Crystal record: WMo2Re2S10 (Cm)

The starting structure is that of MoS2 (R3m), with 2/5 of the Mo replaced by Re and 1/5 of the Mo replaced by W in one ordered arrangement.

The geometry is from PBE+D3(BJ) (420 eV cutoff) under symmetry constraints.

Computing times, on virtual CPUs of a shared Intel Xeon (Granite Rapids) server
Method | k-points | One run
PBE+D3(BJ) | 11×11×11 | 3.7 min on 16 CPUs
One run is the wall time to compute the 15-atom cell from scratch, at fixed geometry with those k-points, plus any analysis of its bands, orbitals and charges, which differs between methods.

The density of states is a broadened average over interpolated bands, and can be 20% or more from the value at the Fermi level itself. The formation energy's elemental references include the S8 molecule.

Monoclinic, Cm (No. 8), with a = 12.144 Å, b = 3.101 Å, c = 14.315 Å, β = 105.3°
S 2a (0.1868, 0, 0.1127), 2a (0.9428, 0, 0.1491), 2a (0.7855, 0, 0.3104), 2a (0.5407, 0, 0.3475), 2a (0.3727, 0, 0.5131), 2a (0.1556, 0, 0.5469), 2a (0.9953, 0, 0.7193), 2a (0.7456, 0, 0.7592), 2a (0.5897, 0, 0.9166), 2a (0.3460, 0, 0.9531)
Mo 2a (0.0006, 0, 0.0011), 2a (0.5975, 0, 0.1971)
W 2a (0.4033, 0, 0.8046)
Re 2a (0.1914, 0, 0.3856), 2a (0.8083, 0, 0.6177)

Property | PBE+D3(BJ)
Formation energy (eV/atom) | −0.783
Volume per atom (Å³) | 17.34
Density of states within 0.4 eV of E_F (states/eV per atom) | 0.21

It has no band gap in PBE+D3(BJ).